Relaxed structures: TaNbVN3

A uniaxial stress strained TaNbVN3 along [1-100]. Positive strain is tensile. The atoms and the rest of the lattice relaxed, so that the only stress is the imposed one.

TaNbVN3 (P3m1), -1% uniaxial strain along [1-100], relaxed in LDA (VASP):
{"group": "Cm", "cell": {"a": 4.901, "b": 2.867, "c": 8.318, "beta": 90.0}, "sites": [["N", "2a", 0.1663, 0.5, 0.0006], ["N", "2a", 0.1663, 0.5, 0.6534], ["N", "2a", 0.1663, 0.5, 0.3459], ["Nb", "2a", 0.0005, 0, 0.8267], ["Ta", "2a", 0.0005, 0, 0.1732], ["V", "2a", 0, 0, 0.5003]]}

TaNbVN3 (P3m1), +1% uniaxial strain along [1-100], relaxed in LDA (VASP):
{"group": "Cm", "cell": {"a": 5.0, "b": 2.85, "c": 8.296, "beta": 90.0}, "sites": [["N", "2a", 0.333, 0, 0.6538], ["N", "2a", 0.333, 0, 0.0006], ["N", "2a", 0.3331, 0, 0.3454], ["Nb", "2a", 0.0005, 0, 0.8267], ["Ta", "2a", 0.0004, 0, 0.1731], ["V", "2a", 0.4999, 0.5, 0.5003]]}

TaNbVN3 (P3m1), +2% uniaxial strain along [1-100], relaxed in LDA (VASP):
{"group": "Cm", "cell": {"a": 5.049, "b": 2.842, "c": 8.285, "beta": 90.0}, "sites": [["N", "2a", 0.3328, 0, 0.6541], ["N", "2a", 0.3329, 0, 0.0006], ["N", "2a", 0.3329, 0, 0.3451], ["Nb", "2a", 0.0009, 0, 0.8267], ["Ta", "2a", 0.0008, 0, 0.1731], ["V", "2a", 0.4997, 0.5, 0.5003]]}

TaNbVN3 (P3m1), +2% uniaxial strain along [1-100], other dimensions held, relaxed in LDA (VASP):
{"group": "Cm", "cell": {"a": 5.049, "b": 2.858, "c": 8.307, "beta": 90.0}, "sites": [["N", "2a", 0.333, 0, 0.6542], ["N", "2a", 0.333, 0, 0.3449], ["N", "2a", 0.333, 0, 0.0007], ["Nb", "2a", 0.0007, 0, 0.8267], ["Ta", "2a", 0.0006, 0, 0.1731], ["V", "2a", 0.4997, 0.5, 0.5003]]}
